Relaxed structures: Ga2PAs

A uniaxial stress strained Ga2PAs along [010]. Positive strain is tensile. Indices refer to the conventional cell of the ordered crystal (Pmc21). On the hexagonal axes of the simpler crystal in which P and As aren't told apart, [010] is of the type <10-10>. The atoms and the rest of the lattice relaxed, so that the only stress is the imposed one.

Ga2PAs (Pmc21), +1.2% uniaxial strain along [010], relaxed in PBE (VASP):
{"group": "Pmc2_1", "cell": {"a": 3.953, "b": 6.947, "c": 6.52}, "sites": [["As", "2b", 0.5, 0.1666, 0.8744], ["Ga", "2a", 0, 0.3405, 0.0061], ["Ga", "2b", 0.5, 0.1749, 0.4931], ["P", "2a", 0, 0.3373, 0.3744]]}

Ga2PAs (Pmc21), +2.4% uniaxial strain along [010], relaxed in PBE (VASP):
{"group": "Pmc2_1", "cell": {"a": 3.941, "b": 7.029, "c": 6.509}, "sites": [["As", "2b", 0.5, 0.1648, 0.8749], ["Ga", "2a", 0, 0.3403, 0.0055], ["Ga", "2b", 0.5, 0.1755, 0.4929], ["P", "2a", 0, 0.3389, 0.3746]]}

Ga2PAs (Pmc21), +3.6% uniaxial strain along [010], relaxed in PBE (VASP):
{"group": "Pmc2_1", "cell": {"a": 3.931, "b": 7.112, "c": 6.498}, "sites": [["As", "2b", 0.5, 0.1634, 0.8754], ["Ga", "2a", 0, 0.3402, 0.005], ["Ga", "2b", 0.5, 0.1759, 0.4928], ["P", "2a", 0, 0.3402, 0.3748]]}

Ga2PAs (Pmc21), +3.6% uniaxial strain along [010], other dimensions held, relaxed in PBE (VASP):
{"group": "Pmc2_1", "cell": {"a": 3.966, "b": 7.112, "c": 6.53}, "sites": [["As", "2b", 0.5, 0.1645, 0.8754], ["Ga", "2a", 0, 0.3402, 0.005], ["Ga", "2b", 0.5, 0.1757, 0.4928], ["P", "2a", 0, 0.3393, 0.3748]]}
